Relaxed structures: PdNi3

In PdNi3, every Pd atom was replaced by Fe or Pt. Each began in the structure of PdNi3, and the atoms and the lattice relaxed within its symmetry.

FeNi3 (Cmmm), spin-polarized, relaxed in PBEsol (VASP):
{"group": "Cmmm", "cell": {"a": 4.913, "b": 7.008, "c": 2.46}, "sites": [["Fe", "2d", 0, 0, 0.5], ["Ni", "2c", 0, 0.5, 0.5], ["Ni", "4e", 0.25, 0.25, 0]]}

PtNi3 (Cmmm), spin-polarized, relaxed in PBEsol (VASP):
{"group": "Cmmm", "cell": {"a": 5.09, "b": 7.089, "c": 2.603}, "sites": [["Ni", "2c", 0, 0.5, 0.5], ["Ni", "4e", 0.25, 0.25, 0], ["Pt", "2d", 0, 0, 0.5]]}

FeNi3 (Cmmm), held on the lattice of PdNi3, spin-polarized, relaxed in PBEsol (VASP):
{"group": "Cmmm", "cell": {"a": 5.069, "b": 7.099, "c": 2.572}, "sites": [["Fe", "2d", 0, 0, 0.5], ["Ni", "2c", 0, 0.5, 0.5], ["Ni", "4e", 0.25, 0.25, 0]]}
